Relaxed structures: Ag2HgSnS4

In Ag2HgSnS4, one Sn atom in 4 was replaced by V, In or Bi. All runs used one cell of 32 atoms, in which the atoms and the lattice relaxed.

V substituting for Sn in Ag2HgSnS4 (Pmn21), 1 in 4, spin-polarized, relaxed in r2SCAN:
32
Lattice="0 -7.1332 -6.7426 0 7.1771 -6.7888 8.0127 -0.0219 6.7657" pbc="T T T"
Sn 0 -2.366 -10.189
Ag 1.875 1.263 -10.186
S 0 4.912 -8.044
S 0 -2.298 -7.786
S 3.995 -2.483 -7.623
S 2.043 1.232 -7.646
Sn 4.013 2.392 -6.858
Hg 0 2.677 -6.865
Hg 0 -4.654 -6.759
Ag 6.043 -1.223 -6.754
Ag 2.015 -1.126 -6.719
S 3.988 -4.869 -4.417
S 4.025 2.286 -4.44
S 0 2.515 -4.31
S 1.938 5.975 -4.258
S 0 -4.411 -4.22
S 1.839 -1.271 -4.205
S 6.074 -1.18 -4.235
V 0 -2.314 -3.48
Hg 4.05 4.655 -3.466
Hg 3.962 -2.5 -3.443
Ag 1.979 1.141 -3.426
Ag 6.138 1.241 -3.42
S 5.957 -5.993 -0.867
S 4.018 -2.505 -0.858
S 2.056 1.162 -0.89
S 5.969 1.21 -0.881
Sn 4 2.37 -0.092
Ag 1.97 -1.245 0.012
Ag 5.998 -1.148 0.046
S 6.174 -1.293 2.56
Ag 6.034 1.119 3.339

V substituting for Sn in Ag2HgSnS4 (Pmn21), 1 in 4, spin-polarized, relaxed in PBEsol:
32
Lattice="0 -7.0087 -6.6688 0 7.0443 -6.7066 7.9649 -0.0178 6.6877" pbc="T T T"
Sn 0 -2.326 -10.063
Ag 1.874 1.248 -10.065
S 0 4.822 -7.949
S 0 -2.238 -7.651
S 2.012 1.181 -7.577
S 3.976 -2.391 -7.537
Sn 3.988 2.34 -6.779
Hg 0 2.597 -6.761
Hg 0 -4.595 -6.684
Ag 6.022 -1.232 -6.687
Ag 2.01 -1.127 -6.645
S 4.004 2.228 -4.351
S 3.961 -4.799 -4.332
S 0 -4.35 -4.152
S 1.819 -1.231 -4.174
S 6.031 -1.131 -4.218
S 0 2.414 -4.238
S 1.934 5.895 -4.237
Hg 3.947 -2.429 -3.413
V 0 -2.264 -3.445
Ag 1.982 1.135 -3.378
Ag 6.091 1.23 -3.377
Hg 4.018 4.597 -3.432
S 5.938 -5.918 -0.875
S 2.026 1.109 -0.894
S 5.953 1.164 -0.89
S 3.988 -2.409 -0.849
Sn 3.977 2.323 -0.092
Ag 1.943 -1.25 0
Ag 5.955 -1.145 0.042
S 6.145 -1.249 2.514
Ag 5.982 1.117 3.309

In substituting for Sn in Ag2HgSnS4 (Pmn21), 1 in 4, relaxed in r2SCAN:
32
Lattice="0 -7.213 -6.7855 0 7.2122 -6.7846 8.0639 0.0004 6.785" pbc="T T T"
S 0 2.489 -11.04
Sn 0 -2.421 -10.241
Ag 2.002 1.221 -10.199
S 0 -2.376 -7.816
S 0 4.92 -7.774
S 4.038 -2.554 -7.697
S 2.073 1.186 -7.653
Sn 4.027 2.387 -6.862
Hg 0 2.581 -6.903
Hg 0 -4.737 -6.768
Ag 2.044 -1.245 -6.818
Ag 6.007 -1.234 -6.779
S 4.033 -4.865 -4.435
S 4.031 2.348 -4.435
S 1.97 -1.144 -4.3
S 0 2.522 -4.286
S 6.115 -1.206 -4.234
S 1.949 6.007 -4.234
Hg 3.954 -2.463 -3.521
In 0 -2.384 -3.463
Hg 4.11 4.75 -3.521
Ag 1.996 1.223 -3.408
Ag 6.061 1.221 -3.414
S 5.974 -6.033 -0.871
S 4.026 -2.554 -0.912
S 2.09 1.179 -0.87
S 5.991 1.186 -0.868
Sn 4.037 2.387 -0.077
Ag 2.057 -1.234 0.006
Ag 6.02 -1.245 -0.033
S 6.094 -1.144 2.485
Ag 6.068 1.223 3.377

In substituting for Sn in Ag2HgSnS4 (Pmn21), 1 in 4, relaxed in PBEsol:
32
Lattice="0 -7.0994 -6.7079 0 7.0993 -6.7078 8.0084 0 6.7078" pbc="T T T"
S 0 2.408 -10.914
Sn 0 -2.379 -10.127
Ag 1.993 1.203 -10.084
S 0 -2.311 -7.693
S 0 4.85 -7.661
S 4.011 -2.457 -7.598
S 2.046 1.149 -7.589
Sn 4.001 2.355 -6.783
Hg 0 2.519 -6.807
Hg 0 -4.667 -6.704
Ag 2.024 -1.222 -6.742
Ag 5.978 -1.212 -6.707
S 4.004 -4.808 -4.347
S 1.966 -1.116 -4.267
S 4.005 2.291 -4.347
S 6.054 -1.165 -4.211
S 0 2.432 -4.227
S 1.955 5.934 -4.211
Hg 3.935 -2.423 -3.466
Hg 4.073 4.676 -3.466
In 0 -2.354 -3.424
Ag 1.989 1.204 -3.373
Ag 6.015 1.203 -3.376
S 5.95 -5.957 -0.884
S 3.997 -2.457 -0.89
S 2.059 1.142 -0.884
S 5.963 1.149 -0.881
Sn 4.007 2.355 -0.075
Ag 2.031 -1.212 0.001
Ag 5.984 -1.222 -0.034
S 6.043 -1.116 2.44
Ag 6.02 1.205 3.334

Bi substituting for Sn in Ag2HgSnS4 (Pmn21), 1 in 4, spin-polarized, relaxed in r2SCAN:
32
Lattice="0 -7.2414 -6.836 0 7.2239 -6.8174 8.1205 0.0088 6.8267" pbc="T T T"
S 0 2.335 -11.235
Sn 0 -2.44 -10.301
Ag 2.001 1.197 -10.21
S 0 -2.378 -7.878
S 4.077 -2.563 -7.758
S 2.077 1.216 -7.68
S 0 4.942 -7.691
Hg 0 -4.771 -6.969
Ag 2.071 -1.231 -6.89
Sn 4.057 2.402 -6.916
Ag 6.027 -1.215 -6.768
Hg 0 2.566 -6.835
S 4.021 -4.882 -4.501
S 4.1 2.35 -4.492
S 2.073 -1.117 -4.37
S 0 2.516 -4.251
S 6.164 -1.217 -4.241
S 1.956 6.015 -4.232
Hg 4.042 -2.524 -3.523
Bi 0 -2.441 -3.492
Hg 4.079 4.709 -3.514
Ag 2.071 1.235 -3.437
Ag 6.12 1.206 -3.383
S 5.986 -6.054 -0.908
S 4.044 -2.555 -0.931
S 2.134 1.178 -0.899
S 6.044 1.225 -0.853
Ag 6.05 -1.222 -0.063
Sn 4.063 2.411 -0.089
Ag 2.094 -1.206 0.058
S 6.047 -1.109 2.457
Ag 6.05 1.244 3.39

Bi substituting for Sn in Ag2HgSnS4 (Pmn21), 1 in 4, spin-polarized, relaxed in PBEsol:
32
Lattice="0 -7.1188 -6.7483 0 7.1076 -6.7364 8.0723 0.0056 6.7424" pbc="T T T"
S 0 2.246 -11.091
Sn 0 -2.39 -10.185
Ag 2.003 1.206 -10.096
S 0 -2.311 -7.75
S 4.052 -2.465 -7.649
S 2.054 1.171 -7.611
S 0 4.875 -7.555
Hg 0 -4.693 -6.875
Ag 2.046 -1.222 -6.805
Sn 4.034 2.365 -6.829
Hg 0 2.5 -6.766
Ag 6 -1.204 -6.69
S 4.008 -4.821 -4.4
S 4.064 2.293 -4.394
S 2.07 -1.076 -4.336
S 6.106 -1.169 -4.206
S 0 2.426 -4.201
S 1.966 5.944 -4.2
Hg 4.01 -2.464 -3.474
Hg 4.062 4.649 -3.468
Bi 0 -2.404 -3.442
Ag 2.047 1.223 -3.393
Ag 6.07 1.212 -3.353
S 5.969 -5.976 -0.909
S 4.02 -2.459 -0.907
S 2.103 1.137 -0.903
S 6.019 1.177 -0.869
Ag 6.026 -1.216 -0.062
Sn 4.038 2.37 -0.087
Ag 2.073 -1.198 0.052
S 6.002 -1.07 2.407
Ag 6.025 1.229 3.349
